Computed properties of Fe5Ga (P-3m1)

Fe5Ga was modelled from Fe5Ge (P-3m1) by replacing Ge by Ga.

VASP relaxed the cell in r2SCAN, with PBE PAW potentials (Fe, Ga_d), a 500 eV cutoff, Gaussian smearing of 0.1 eV. That geometry also served for AM05 (VASP). A copy was also relaxed with PBEsol (GPAW) and the machine-learned potential PET-OMat-S.

Computing times, on virtual CPUs of a shared Intel Xeon server
Method | k-points | One run
r2SCAN (VASP) | 11×11×8 | not given
PBEsol (GPAW) | 11×11×8 | 2.5 min on 8 CPUs
AM05 (VASP) | 11×11×8 | not given
SCAN (VASP) | 11×11×8 | not given
PET-OMat-S | n/a | under 1 s on 1 CPU
PBEsol+DMFT (w2dynamics) | 12×12×10 | not given
One run is the wall time to compute the 6-atom cell from scratch, at fixed geometry with those k-points, plus any analysis of its bands, orbitals and charges, which differs between methods. DMFT's k-points and times are for primitive cells, which can have fewer atoms, and one run covers its bands and all the iterations of its loop.

r2SCAN tends to overstate a metal's moments. The density of states is a broadened average over interpolated bands, and can be 20% or more from the value at the Fermi level itself. The spins were started parallel, and another order may lie lower.

The crystal is trigonal (P-3m1). Its primitive cell in POSCAR format:
Fe5Ga
1.0
0 -3.5224 2.0336
0 3.5224 2.0336
-5.0252 0 0
Fe Ga
5 1
Direct
0 0 0
0.3333 0.6667 0.1744
0.6667 0.3333 0.8256
0.3333 0.6667 0.6827
0.6667 0.3333 0.3173
0 0 0.5

Property | r2SCAN | PBEsol | PET-OMat-S | AM05
Formation energy (eV/atom) | −0.097 | −0.086 | −0.066 | n/a
Spin moment per atom (μB) | 2.15 | 1.79 | n/a | 1.92
Volume per atom (Å³) | 12.00 | 11.46 | 11.81 | n/a
Bulk modulus (GPa) | n/a | n/a | 132 | n/a
Density of states at E_F (states/eV per atom) | 0.40 | 0.78 | n/a | 0.80

It has no band gap in r2SCAN, and the states at the Fermi level are mainly Fe d. Dynamical mean-field theory (PBEsol+DMFT in w2dynamics; U = 6.6 eV and J = 0.82 eV on Fe d) describes the paramagnet at 600 K. Such results depend on U and J. The paramagnet is a bad metal, in which d electrons of Fe scatter too strongly to form quasiparticles, so it has no mass enhancement. It has unscreened d moments of up to 2.3 μB.

At 0 K, PET-OMat-S finds no imaginary vibration in a supercell of 48 atoms.